Relaxed structures: InAlPAs

In InAlPAs, every In atom was replaced by Sb, Tl or Bi. Each began in the structure of InAlPAs, and the atoms and the lattice relaxed within its symmetry.

InAlPAs (Cm), relaxed in r2SCAN (VASP):
{"group": "Cm", "cell": {"a": 13.55, "b": 4.087, "c": 7.083, "beta": 99.98}, "sites": [["Al", "2a", 0.006, 0.5, 0.5062], ["Al", "2a", 0.2434, 0, 0.7453], ["As", "2a", 0.4272, 0, 0.7906], ["As", "2a", 0.4471, 0.5, 0.3308], ["In", "2a", 0.0009, 0, 0.9945], ["In", "2a", 0.2497, 0.5, 0.2552], ["P", "2a", 0.1839, 0.5, 0.5783], ["P", "2a", 0.1918, 0, 0.049]]}

InAlPAs (Cm), relaxed in PBEsol (GPAW):
{"group": "Cm", "cell": {"a": 13.524, "b": 4.082, "c": 7.058, "beta": 100.04}, "sites": [["Al", "2a", 0.2566, 0.5, 0.2545], ["Al", "2a", 0.4939, 0, 0.4943], ["As", "2a", 0.0536, 0, 0.6705], ["As", "2a", 0.0723, 0.5, 0.2083], ["In", "2a", 0.2506, 0, 0.7449], ["In", "2a", 0.4989, 0.5, 0.0055], ["P", "2a", 0.3085, 0.5, 0.9495], ["P", "2a", 0.3155, 0, 0.4225]]}

SbAlPAs (Cm), relaxed in r2SCAN (VASP):
{"group": "Cm", "cell": {"a": 15.076, "b": 3.963, "c": 6.648, "beta": 101.62}, "sites": [["Al", "2a", 0.2699, 0.5, 0.2054], ["Al", "2a", 0.4898, 0, 0.5375], ["As", "2a", 0.0433, 0, 0.7405], ["As", "2a", 0.1048, 0.5, 0.2828], ["P", "2a", 0.2927, 0.5, 0.8644], ["P", "2a", 0.3358, 0, 0.3723], ["Sb", "2a", 0.2175, 0, 0.6483], ["Sb", "2a", 0.4962, 0.5, 0.0987]]}

SbAlPAs (Cm), relaxed in PBEsol (GPAW):
{"group": "Cm", "cell": {"a": 14.801, "b": 3.97, "c": 6.536, "beta": 101.99}, "sites": [["Al", "2a", 0.2667, 0.5, 0.1913], ["Al", "2a", 0.4905, 0, 0.5514], ["As", "2a", 0.0472, 0, 0.7578], ["As", "2a", 0.104, 0.5, 0.2917], ["P", "2a", 0.2981, 0.5, 0.8502], ["P", "2a", 0.3352, 0, 0.363], ["Sb", "2a", 0.2185, 0, 0.6335], ["Sb", "2a", 0.4899, 0.5, 0.1112]]}

TlAlPAs (Cm), relaxed in PBEsol (GPAW):
{"group": "Cm", "cell": {"a": 13.661, "b": 4.124, "c": 7.124, "beta": 99.97}, "sites": [["Al", "2a", 0.2577, 0.5, 0.2556], ["Al", "2a", 0.493, 0, 0.4932], ["As", "2a", 0.0506, 0, 0.6654], ["As", "2a", 0.0753, 0.5, 0.2151], ["P", "2a", 0.3077, 0.5, 0.9527], ["P", "2a", 0.3165, 0, 0.4174], ["Tl", "2a", 0.2494, 0, 0.7429], ["Tl", "2a", 0.4997, 0.5, 0.0076]]}

BiAlPAs (Cm), unstable to distortion according to a learned potential, relaxed in PBEsol (GPAW):
{"group": "Cm", "cell": {"a": 13.212, "b": 4.009, "c": 8.418, "beta": 106.19}, "sites": [["Al", "2a", 0.239, 0, 0.7463], ["Al", "2a", 0.4983, 0, 0.523], ["As", "2a", 0.4307, 0, 0.7696], ["As", "2a", 0.4476, 0.5, 0.3502], ["Bi", "2a", 0.0045, 0, 0.9942], ["Bi", "2a", 0.2343, 0.5, 0.2458], ["P", "2a", 0.1829, 0.5, 0.6014], ["P", "2a", 0.2127, 0, 0.0195]]}

TlAlPAs (Cm), held on the lattice of InAlPAs, relaxed in r2SCAN (VASP):
{"group": "Cm", "cell": {"a": 13.551, "b": 4.087, "c": 7.084, "beta": 99.98}, "sites": [["Al", "2a", 0.0068, 0.5, 0.5065], ["Al", "2a", 0.2423, 0, 0.7445], ["As", "2a", 0.4238, 0, 0.782], ["As", "2a", 0.4504, 0.5, 0.3353], ["P", "2a", 0.1828, 0.5, 0.5847], ["P", "2a", 0.193, 0, 0.0463], ["Tl", "2a", 0.0002, 0, 0.9917], ["Tl", "2a", 0.2507, 0.5, 0.259]]}

TlAlPAs (Cm), held on the lattice of InAlPAs, relaxed in PBEsol (GPAW):
{"group": "Cm", "cell": {"a": 13.523, "b": 4.082, "c": 7.058, "beta": 100.04}, "sites": [["Al", "2a", 0.2578, 0.5, 0.2551], ["Al", "2a", 0.493, 0, 0.4941], ["As", "2a", 0.0506, 0, 0.6664], ["As", "2a", 0.0756, 0.5, 0.2164], ["P", "2a", 0.3074, 0.5, 0.9517], ["P", "2a", 0.3165, 0, 0.4166], ["Tl", "2a", 0.2495, 0, 0.7413], ["Tl", "2a", 0.4996, 0.5, 0.0085]]}
